Relaxed structures: Cu

The outermost plane of Cu on both faces of a (111) film of Cu was replaced by Ni, Ag or Au. The film has 5 atoms in its cell. They relaxed, at the in-plane lattice that an earlier step gave it.

A (111) film of Cu, about 10 Å thick, relaxed in PBEsol (GPAW):
5
Lattice="2.522 0 0 -1.261 2.1841 0 0 0 21.2372" pbc="T T F"
Cu 0 1.456 6.501
Cu 1.261 0.728 8.558
Cu 0 0 10.619
Cu 0 1.456 12.68
Cu 1.261 0.728 14.736

A (111) film of Cu, about 10 Å thick, with Ni for the outermost Cu, spin-polarized, relaxed in PBEsol (GPAW):
5
Lattice="2.522 0 0 -1.261 2.1841 0 0 0 21.1988" pbc="T T F"
Ni 0 1.456 6.537
Cu 1.261 0.728 8.53
Cu 0 0 10.599
Cu 0 1.456 12.669
Ni 1.261 0.728 14.662

A (111) film of Cu, about 10 Å thick, with Ag for the outermost Cu, relaxed in PBEsol (GPAW):
5
Lattice="2.522 0 0 -1.261 2.1841 0 0 0 21.1988" pbc="T T F"
Ag 0 1.456 6.195
Cu 1.261 0.728 8.55
Cu 0 0 10.599
Cu 0 1.456 12.649
Ag 1.261 0.728 15.004

A (111) film of Cu, about 10 Å thick, with Au for the outermost Cu, relaxed in PBEsol (GPAW):
5
Lattice="2.522 0 0 -1.261 2.1841 0 0 0 21.1988" pbc="T T F"
Au 0 1.456 6.128
Cu 1.261 0.728 8.556
Cu 0 0 10.599
Cu 0 1.456 12.643
Au 1.261 0.728 15.071
